Relaxed structures: Ga5AlP6

In Ga5AlP6, one Ga atom in 15 (site 3 of 5) was replaced by Zn, Cd or In. All runs used one cell of 36 atoms, in which the atoms and the lattice relaxed.

Zn substituting for Ga (site 3 of 5) in Ga5AlP6 (P3m1), 1 in 15, relaxed in PBEsol (VASP):
{"group": "P31m", "cell": {"a": 6.629, "c": 18.998}, "sites": [["Al", "3c", 0, 0.3346, 0.5009], ["Ga", "1a", 0, 0, 0.3342], ["Ga", "1a", 0, 0, 0], ["Ga", "2b", "1/3", "2/3", 0.0006], ["Ga", "2b", "1/3", "2/3", 0.3333], ["Ga", "2b", "1/3", "2/3", 0.6665], ["Ga", "3c", 0, 0.3308, 0.8336], ["Ga", "3c", 0, 0.3329, 0.167], ["P", "1a", 0, 0, 0.1244], ["P", "1a", 0, 0, 0.458], ["P", "1a", 0, 0, 0.7907], ["P", "2b", "1/3", "2/3", 0.1249], ["P", "2b", "1/3", "2/3", 0.4571], ["P", "2b", "1/3", "2/3", 0.7912], ["P", "3c", 0, 0.332, 0.6251], ["P", "3c", 0, 0.3329, 0.2911], ["P", "3c", 0, 0.334, 0.9582], ["Zn", "1a", 0, 0, 0.668]]}

Cd substituting for Ga (site 3 of 5) in Ga5AlP6 (P3m1), 1 in 15, relaxed in PBEsol (VASP):
{"group": "P31m", "cell": {"a": 6.655, "c": 19.09}, "sites": [["Al", "3c", 0, 0.3379, 0.4984], ["Cd", "1a", 0, 0, 0.6672], ["Ga", "1a", 0, 0, 0.3344], ["Ga", "1a", 0, 0, 0.9999], ["Ga", "2b", "1/3", "2/3", 0.0022], ["Ga", "2b", "1/3", "2/3", 0.3314], ["Ga", "2b", "1/3", "2/3", 0.6681], ["Ga", "3c", 0, 0.3319, 0.1669], ["Ga", "3c", 0, 0.3334, 0.8358], ["P", "1a", 0, 0, 0.1241], ["P", "1a", 0, 0, 0.4585], ["P", "1a", 0, 0, 0.7976], ["P", "2b", "1/3", "2/3", 0.1259], ["P", "2b", "1/3", "2/3", 0.4545], ["P", "2b", "1/3", "2/3", 0.7923], ["P", "3c", 0, 0.3317, 0.2905], ["P", "3c", 0, 0.3357, 0.9599], ["P", "3c", 0, 0.3528, 0.6218]]}

In substituting for Ga (site 3 of 5) in Ga5AlP6 (P3m1), 1 in 15, relaxed in PBEsol (VASP):
{"group": "P31m", "cell": {"a": 6.672, "c": 19.053}, "sites": [["Al", "3c", 0, 0.3368, 0.4979], ["Ga", "1a", 0, 0, 0.3337], ["Ga", "1a", 0, 0, 0], ["Ga", "2b", "1/3", "2/3", 0.0018], ["Ga", "2b", "1/3", "2/3", 0.3315], ["Ga", "2b", "1/3", "2/3", 0.6677], ["Ga", "3c", 0, 0.3322, 0.1667], ["Ga", "3c", 0, 0.3363, 0.8357], ["In", "1a", 0, 0, 0.6668], ["P", "1a", 0, 0, 0.1243], ["P", "1a", 0, 0, 0.4584], ["P", "1a", 0, 0, 0.7988], ["P", "2b", "1/3", "2/3", 0.1258], ["P", "2b", "1/3", "2/3", 0.4552], ["P", "2b", "1/3", "2/3", 0.7923], ["P", "3c", 0, 0.3321, 0.2908], ["P", "3c", 0, 0.3352, 0.9598], ["P", "3c", 0, 0.353, 0.6222]]}
